Relaxed structures: Ba2ZnO3

In Ba2ZnO3, one Zn atom in 4 was replaced by Pd or Pt. All runs used one cell of 24 atoms, in which the atoms and the lattice relaxed.

Pd substituting for Zn in Ba2ZnO3 (C2/c), 1 in 4, relaxed in HSE06:
24
Lattice="-5.7945 0.0624 0.0485 -2.9583 5.755 0.0196 0.8951 0.0017 -12.7038" pbc="T T T"
O -6.484 4.678 -12.162
Ba -3.555 4.593 -11.689
O -3.314 2.002 -10.969
Ba -0.719 2.373 -10.737
Zn -3.492 0.062 -10.558
O -5.139 0.109 -9.47
O -5.226 4.691 -9.445
Zn -0.976 0.03 -8.423
Ba -3.913 2.389 -8.268
O -1.292 1.966 -8.059
Ba -6.821 4.615 -7.244
O -3.775 4.642 -6.791
O -3.956 1.143 -5.892
Ba -1.017 1.219 -5.424
O -6.46 3.893 -4.579
Ba -3.931 3.42 -4.465
Zn -6.807 5.793 -4.233
O -2.833 5.516 -3.475
O -2.587 1.328 -3.178
Pd -4.38 5.757 -2.083
Ba -7.335 3.503 -1.833
O -4.096 3.814 -1.435
Ba -4.333 1.241 -0.858
O -1.852 1.052 -0.36

Pd substituting for Zn in Ba2ZnO3 (C2/c), 1 in 4, relaxed in PBEsol:
24
Lattice="-5.7009 0.0727 0.064 -2.9209 5.7266 0.0319 0.9156 -0.0094 -12.5875" pbc="T T T"
O -6.36 4.656 -12.041
Ba -3.466 4.566 -11.575
O -3.253 1.998 -10.863
Ba -0.67 2.343 -10.641
Zn -3.39 0.068 -10.46
O -5.019 0.112 -9.353
O -5.116 4.629 -9.352
Zn -0.947 0.028 -8.333
Ba -3.841 2.373 -8.184
O -1.235 1.956 -7.977
Ba -6.694 4.595 -7.156
O -3.735 4.619 -6.69
O -3.858 1.139 -5.827
Ba -0.976 1.212 -5.364
O -6.383 3.868 -4.518
Ba -3.851 3.405 -4.393
Zn -6.662 5.764 -4.159
O -2.764 5.481 -3.402
O -2.54 1.355 -3.138
Pd -4.343 5.721 -2.042
Ba -7.178 3.507 -1.788
O -4.077 3.771 -1.433
Ba -4.3 1.237 -0.867
O -1.814 1.076 -0.342

Pd substituting for Zn in Ba2ZnO3 (C2/c), 1 in 4, relaxed in r2SCAN:
24
Lattice="-5.7544 0.0817 0.06 -2.9568 5.7769 0.0255 0.914 -0.0012 -12.7293" pbc="T T T"
O -6.445 4.714 -12.169
Ba -3.522 4.612 -11.708
O -3.309 2.012 -10.982
Ba -0.696 2.373 -10.761
Zn -3.442 0.077 -10.574
O -5.072 0.098 -9.461
O -5.179 4.715 -9.468
Zn -0.95 0.031 -8.435
Ba -3.883 2.402 -8.278
O -1.24 1.964 -8.075
Ba -6.759 4.648 -7.246
O -3.778 4.669 -6.793
O -3.899 1.158 -5.887
Ba -0.988 1.229 -5.432
O -6.442 3.931 -4.572
Ba -3.886 3.45 -4.452
Zn -6.747 5.831 -4.221
O -2.788 5.562 -3.444
O -2.574 1.359 -3.184
Pd -4.404 5.773 -2.08
Ba -7.254 3.54 -1.816
O -4.128 3.812 -1.456
Ba -4.35 1.247 -0.88
O -1.831 1.083 -0.354

Pd substituting for Zn in Ba2ZnO3 (C2/c), 1 in 4, relaxed in r2SCAN+rVV10:
24
Lattice="-5.703 0.0898 0.0685 -2.9388 5.7584 0.0302 0.9249 -0.0035 -12.6817" pbc="T T T"
O -6.378 4.701 -12.119
Ba -3.477 4.593 -11.658
O -3.279 2.01 -10.94
Ba -0.669 2.36 -10.723
Zn -3.388 0.081 -10.532
O -5.006 0.091 -9.411
O -5.122 4.686 -9.429
Zn -0.929 0.03 -8.398
Ba -3.843 2.398 -8.242
O -1.209 1.958 -8.043
Ba -6.688 4.636 -7.207
O -3.751 4.657 -6.75
O -3.848 1.163 -5.864
Ba -0.969 1.233 -5.408
O -6.394 3.923 -4.541
Ba -3.838 3.444 -4.421
Zn -3.742 0.063 -4.222
O -2.758 5.564 -3.41
O -2.548 1.372 -3.163
Pd -4.392 5.751 -2.065
Ba -7.172 3.539 -1.795
O -4.118 3.794 -1.453
Ba -4.333 1.245 -0.885
O -1.812 1.086 -0.348

Pt substituting for Zn in Ba2ZnO3 (C2/c), 1 in 4, relaxed in HSE06:
24
Lattice="-5.7943 0.0732 0.0361 -2.9689 5.7696 0.0214 0.8687 -0.0174 -12.7155" pbc="T T T"
O -6.493 4.684 -12.166
Ba -3.577 4.602 -11.707
O -3.341 2 -10.98
Ba -0.748 2.371 -10.745
Zn -3.506 0.054 -10.567
O -5.16 0.105 -9.49
O -5.258 4.689 -9.454
Zn -0.999 0.014 -8.435
Ba -3.946 2.386 -8.283
O -1.316 1.954 -8.073
Ba -6.857 4.619 -7.257
O -3.813 4.638 -6.804
O -3.966 1.129 -5.899
Ba -1.058 1.209 -5.441
O -6.5 3.906 -4.593
Ba -3.975 3.403 -4.473
Zn -6.837 5.8 -4.244
O -2.911 5.476 -3.542
O -2.584 1.357 -3.172
Pt -1.384 0.031 -2.103
Ba -7.31 3.536 -1.85
O -4.011 3.865 -1.431
Ba -4.331 1.26 -0.843
O -1.886 1.048 -0.367

Pt substituting for Zn in Ba2ZnO3 (C2/c), 1 in 4, relaxed in PBEsol:
24
Lattice="-5.7064 0.0808 0.0505 -2.9317 5.7401 0.0357 0.8878 -0.0338 -12.5919" pbc="T T T"
O -6.379 4.657 -12.04
Ba -3.491 4.57 -11.583
O -3.282 1.992 -10.867
Ba -0.701 2.336 -10.641
Zn -3.41 0.054 -10.464
O -5.049 0.104 -9.371
O -5.153 4.622 -9.355
Zn -0.973 0.008 -8.34
Ba -3.875 2.364 -8.194
O -1.264 1.94 -7.986
Ba -6.737 4.592 -7.162
O -3.777 4.609 -6.697
O -3.876 1.118 -5.835
Ba -1.015 1.196 -5.376
O -6.426 3.875 -4.527
Ba -3.902 3.375 -4.403
Zn -6.695 5.767 -4.165
O -2.84 5.426 -3.466
O -2.539 1.381 -3.128
Pt -1.378 0.023 -2.072
Ba -7.165 3.542 -1.803
O -3.996 3.817 -1.427
Ba -4.299 1.262 -0.849
O -1.849 1.076 -0.352

Pt substituting for Zn in Ba2ZnO3 (C2/c), 1 in 4, relaxed in r2SCAN:
24
Lattice="-5.7595 0.0903 0.0442 -2.9678 5.7895 0.0284 0.881 -0.0262 -12.7382" pbc="T T T"
O -6.465 4.712 -12.173
Ba -3.55 4.615 -11.72
O -3.342 2.004 -10.992
Ba -0.731 2.365 -10.766
Zn -3.465 0.061 -10.583
O -5.104 0.087 -9.483
O -5.22 4.706 -9.475
Zn -0.98 0.01 -8.446
Ba -3.922 2.393 -8.293
O -1.273 1.946 -8.089
Ba -6.807 4.643 -7.257
O -3.824 4.658 -6.804
O -3.922 1.137 -5.898
Ba -1.034 1.214 -5.448
O -6.489 3.938 -4.585
Ba -3.941 3.42 -4.462
Zn -6.785 5.833 -4.232
O -2.875 5.503 -3.52
O -2.576 1.383 -3.176
Pt -1.392 0.032 -2.104
Ba -7.242 3.576 -1.837
O -4.033 3.865 -1.448
Ba -4.343 1.273 -0.861
O -1.872 1.077 -0.364

Pt substituting for Zn in Ba2ZnO3 (C2/c), 1 in 4, relaxed in r2SCAN+rVV10:
24
Lattice="-5.707 0.0986 0.0527 -2.9494 5.7718 0.0337 0.8922 -0.0294 -12.6897" pbc="T T T"
O -6.4 4.701 -12.122
Ba -3.502 4.596 -11.669
O -3.313 2.001 -10.95
Ba -0.702 2.351 -10.727
Zn -3.411 0.066 -10.541
O -5.036 0.08 -9.431
O -5.161 4.678 -9.436
Zn -0.96 0.009 -8.408
Ba -3.882 2.389 -8.256
O -1.242 1.94 -8.057
Ba -6.735 4.632 -7.217
O -3.798 4.646 -6.759
O -3.87 1.141 -5.874
Ba -1.013 1.217 -5.425
O -6.441 3.93 -4.553
Ba -3.894 3.414 -4.432
Zn -6.714 5.824 -4.2
O -2.845 5.5 -3.487
O -2.55 1.395 -3.155
Pt -1.393 0.03 -2.091
Ba -7.159 3.579 -1.815
O -4.023 3.845 -1.446
Ba -4.324 1.275 -0.866
O -1.854 1.082 -0.356
